Relaxed structures: InGaS3

The amount of Ge in InGaS3 was varied, by putting it in place of one Ga atom in cells of 40 and 20 atoms. In each cell the atoms and the lattice relaxed.

Ge substituting for Ga in InGaS3 (R32), 12.5% Ge, spin-polarized, relaxed in PBEsol (GPAW):
{"group": "R3", "cell": {"a": 12.765, "c": 17.115}, "sites": [["Ga", "3a", 0, 0, 0.8947], ["Ga", "9b", 0.0002, 0.5004, 0.1041], ["Ga", "9b", 0.1671, 0.3352, 0.23], ["Ge", "3a", 0, 0, 0.1], ["In", "3a", 0, 0, 0.3951], ["In", "3a", 0, 0, 0.6047], ["In", "9b", 0.0008, 0.5006, 0.3961], ["In", "9b", 0.1667, 0.3347, 0.938], ["S", "9b", 0.0008, 0.1574, 0.5001], ["S", "9b", 0.0086, 0.1754, 0.8336], ["S", "9b", 0.009, 0.6751, 0.8333], ["S", "9b", 0.0247, 0.3338, 0.3343], ["S", "9b", 0.0253, 0.8336, 0.3333], ["S", "9b", 0.1447, 0.1437, 0.9976], ["S", "9b", 0.1639, 0.4887, 0.8345], ["S", "9b", 0.1671, 0.6917, 0.3336]]}

Ge substituting for Ga in InGaS3 (R32), 25% Ge, spin-polarized, relaxed in PBEsol (GPAW):
20
Lattice="-6.3905 0 0 3.1953 5.5343 0 3.1953 1.8448 -11.4348" pbc="T T T"
In 3.195 5.534 -10.342
Ge -3.195 1.845 -9.703
S 0.977 1.742 -8.546
S -2.175 3.817 -8.546
S 1.198 5.509 -8.546
Ga 0 3.69 -7.477
In 3.195 5.534 -6.755
S -0.909 2.122 -5.703
S 1.812 3.686 -5.703
S -0.903 5.26 -5.703
In -3.195 1.845 -4.656
Ga 0 3.69 -3.933
S 1.174 1.837 -2.867
S -2.192 3.599 -2.867
S 1.018 5.633 -2.867
Ga 3.195 5.534 -1.781
In -3.195 1.845 -1.107
S -0.915 1.6 -0.032
S 2.267 3.942 -0.032
S -1.352 5.527 -0.032
